Relaxed structures: PdTeSe

In PdTeSe, every Pd atom was replaced by Zr, Nb or Pt. Each began in the structure of PdTeSe, and the atoms and the lattice relaxed within its symmetry.

PdTeSe (P-3m1), relaxed in r2SCAN+D3(BJ):
{"group": "P-3m1", "cell": {"a": 3.913, "c": 19.866}, "sites": [["Pd", "1a", 0, 0, 0], ["Pd", "1b", 0, 0, 0.5], ["Pd", "2c", 0, 0, 0.2332], ["Se", "2d", "1/3", "2/3", 0.1701], ["Se", "2d", "1/3", "2/3", 0.9397], ["Te", "2d", "1/3", "2/3", 0.4271], ["Te", "2d", "1/3", "2/3", 0.697]]}

PdTeSe (P-3m1), relaxed in rVV10:
{"group": "P-3m1", "cell": {"a": 4.001, "c": 20.357}, "sites": [["Pd", "1a", 0, 0, 0], ["Pd", "1b", 0, 0, 0.5], ["Pd", "2c", 0, 0, 0.2321], ["Se", "2d", "1/3", "2/3", 0.169], ["Se", "2d", "1/3", "2/3", 0.9397], ["Te", "2d", "1/3", "2/3", 0.4275], ["Te", "2d", "1/3", "2/3", 0.6983]]}

PdTeSe (P-3m1), relaxed in HSE06+D3(BJ):
{"group": "P-3m1", "cell": {"a": 3.871, "c": 19.102}, "sites": [["Pd", "1a", 0, 0, 0], ["Pd", "1b", 0, 0, 0.5], ["Pd", "2c", 0, 0, 0.2323], ["Se", "2d", "1/3", "2/3", 0.168], ["Se", "2d", "1/3", "2/3", 0.9386], ["Te", "2d", "1/3", "2/3", 0.4257], ["Te", "2d", "1/3", "2/3", 0.6964]]}

ZrTeSe (P-3m1), relaxed in r2SCAN+D3(BJ):
{"group": "P-3m1", "cell": {"a": 3.881, "c": 25.886}, "sites": [["Se", "2d", "1/3", "2/3", 0.1765], ["Se", "2d", "1/3", "2/3", 0.9411], ["Te", "2d", "1/3", "2/3", 0.4298], ["Te", "2d", "1/3", "2/3", 0.695], ["Zr", "1a", 0, 0, 0], ["Zr", "1b", 0, 0, 0.5], ["Zr", "2c", 0, 0, 0.2333]]}

ZrTeSe (P-3m1), relaxed in rVV10:
{"group": "P-3m1", "cell": {"a": 3.906, "c": 26.037}, "sites": [["Se", "2d", "1/3", "2/3", 0.1745], ["Se", "2d", "1/3", "2/3", 0.94], ["Te", "2d", "1/3", "2/3", 0.4286], ["Te", "2d", "1/3", "2/3", 0.6947], ["Zr", "1a", 0, 0, 0], ["Zr", "1b", 0, 0, 0.5], ["Zr", "2c", 0, 0, 0.2323]]}

ZrTeSe (P-3m1), relaxed in HSE06+D3(BJ):
{"group": "P-3m1", "cell": {"a": 3.796, "c": 24.79}, "sites": [["Se", "2d", "1/3", "2/3", 0.1748], ["Se", "2d", "1/3", "2/3", 0.9377], ["Te", "2d", "1/3", "2/3", 0.4263], ["Te", "2d", "1/3", "2/3", 0.6898], ["Zr", "1a", 0, 0, 0], ["Zr", "1b", 0, 0, 0.5], ["Zr", "2c", 0, 0, 0.2353]]}

NbTeSe (P-3m1), relaxed in r2SCAN+D3(BJ):
{"group": "P-3m1", "cell": {"a": 3.579, "c": 26.457}, "sites": [["Nb", "1a", 0, 0, 0], ["Nb", "1b", 0, 0, 0.5], ["Nb", "2c", 0, 0, 0.23], ["Se", "2d", "1/3", "2/3", 0.1703], ["Se", "2d", "1/3", "2/3", 0.9394], ["Te", "2d", "1/3", "2/3", 0.4296], ["Te", "2d", "1/3", "2/3", 0.6987]]}

NbTeSe (P-3m1), relaxed in rVV10:
{"group": "P-3m1", "cell": {"a": 3.629, "c": 26.703}, "sites": [["Nb", "1a", 0, 0, 0], ["Nb", "1b", 0, 0, 0.5], ["Nb", "2c", 0, 0, 0.2298], ["Se", "2d", "1/3", "2/3", 0.1696], ["Se", "2d", "1/3", "2/3", 0.9388], ["Te", "2d", "1/3", "2/3", 0.4289], ["Te", "2d", "1/3", "2/3", 0.6982]]}

NbTeSe (P-3m1), relaxed in HSE06+D3(BJ):
{"group": "P-3m1", "cell": {"a": 3.486, "c": 25.16}, "sites": [["Nb", "1a", 0, 0, 0], ["Nb", "1b", 0, 0, 0.5], ["Nb", "2c", 0, 0, 0.2328], ["Se", "2d", "1/3", "2/3", 0.1691], ["Se", "2d", "1/3", "2/3", 0.9355], ["Te", "2d", "1/3", "2/3", 0.4259], ["Te", "2d", "1/3", "2/3", 0.6923]]}

PtTeSe (P-3m1), relaxed in r2SCAN+D3(BJ):
{"group": "P-3m1", "cell": {"a": 3.899, "c": 20.673}, "sites": [["Pt", "1a", 0, 0, 0], ["Pt", "1b", 0, 0, 0.5], ["Pt", "2c", 0, 0, 0.2324], ["Se", "2d", "1/3", "2/3", 0.171], ["Se", "2d", "1/3", "2/3", 0.9415], ["Te", "2d", "1/3", "2/3", 0.4307], ["Te", "2d", "1/3", "2/3", 0.7011]]}

PtTeSe (P-3m1), relaxed in rVV10:
{"group": "P-3m1", "cell": {"a": 3.984, "c": 21.044}, "sites": [["Pt", "1a", 0, 0, 0], ["Pt", "1b", 0, 0, 0.5], ["Pt", "2c", 0, 0, 0.232], ["Se", "2d", "1/3", "2/3", 0.1701], ["Se", "2d", "1/3", "2/3", 0.941], ["Te", "2d", "1/3", "2/3", 0.4304], ["Te", "2d", "1/3", "2/3", 0.7012]]}

PtTeSe (P-3m1), relaxed in HSE06+D3(BJ):
{"group": "P-3m1", "cell": {"a": 3.869, "c": 19.435}, "sites": [["Pt", "1a", 0, 0, 0], ["Pt", "1b", 0, 0, 0.5], ["Pt", "2c", 0, 0, 0.2338], ["Se", "2d", "1/3", "2/3", 0.1699], ["Se", "2d", "1/3", "2/3", 0.9389], ["Te", "2d", "1/3", "2/3", 0.4278], ["Te", "2d", "1/3", "2/3", 0.6969]]}

ZrTeSe (P-3m1), held on the lattice of PdTeSe, relaxed in r2SCAN+D3(BJ):
{"group": "P-3m1", "cell": {"a": 3.913, "c": 19.868}, "sites": [["Se", "2d", "1/3", "2/3", 0.1667], ["Se", "2d", "1/3", "2/3", 0.9348], ["Te", "2d", "1/3", "2/3", 0.4199], ["Te", "2d", "1/3", "2/3", 0.6899], ["Zr", "1a", 0, 0, 0], ["Zr", "1b", 0, 0, 0.5], ["Zr", "2c", 0, 0, 0.2269]]}

ZrTeSe (P-3m1), held on the lattice of PdTeSe, relaxed in rVV10:
{"group": "P-3m1", "cell": {"a": 4.001, "c": 20.349}, "sites": [["Se", "2d", "1/3", "2/3", 0.167], ["Se", "2d", "1/3", "2/3", 0.9353], ["Te", "2d", "1/3", "2/3", 0.4206], ["Te", "2d", "1/3", "2/3", 0.6907], ["Zr", "1a", 0, 0, 0], ["Zr", "1b", 0, 0, 0.5], ["Zr", "2c", 0, 0, 0.2268]]}

ZrTeSe (P-3m1), held on the lattice of PdTeSe, relaxed in HSE06+D3(BJ):
{"group": "P-3m1", "cell": {"a": 3.871, "c": 19.103}, "sites": [["Se", "2d", "1/3", "2/3", 0.165], ["Se", "2d", "1/3", "2/3", 0.9342], ["Te", "2d", "1/3", "2/3", 0.4186], ["Te", "2d", "1/3", "2/3", 0.6903], ["Zr", "1a", 0, 0, 0], ["Zr", "1b", 0, 0, 0.5], ["Zr", "2c", 0, 0, 0.2251]]}
